Relaxed structures: HfTe2

A uniaxial stress strained HfTe2 along [0001]. Positive strain is tensile. The atoms and the rest of the lattice relaxed, so that the only stress is the imposed one.

HfTe2 (P-3m1), -1.2% uniaxial strain along [0001], relaxed in PBE+D3(BJ) (VASP):
{"group": "P-3m1", "cell": {"a": 3.889, "c": 6.481}, "sites": [["Hf", "1a", 0, 0, 0], ["Te", "2d", "1/3", "2/3", 0.2752]]}

HfTe2 (P-3m1), +1.2% uniaxial strain along [0001], relaxed in PBE+D3(BJ) (VASP):
{"group": "P-3m1", "cell": {"a": 3.876, "c": 6.638}, "sites": [["Hf", "1a", 0, 0, 0], ["Te", "2d", "1/3", "2/3", 0.2711]]}

HfTe2 (P-3m1), +2.4% uniaxial strain along [0001], relaxed in PBE+D3(BJ) (VASP):
{"group": "P-3m1", "cell": {"a": 3.871, "c": 6.717}, "sites": [["Hf", "1a", 0, 0, 0], ["Te", "2d", "1/3", "2/3", 0.2688]]}

HfTe2 (P-3m1), +2.4% uniaxial strain along [0001], other dimensions held, relaxed in PBE+D3(BJ) (VASP):
{"group": "P-3m1", "cell": {"a": 3.882, "c": 6.717}, "sites": [["Hf", "1a", 0, 0, 0], ["Te", "2d", "1/3", "2/3", 0.2681]]}
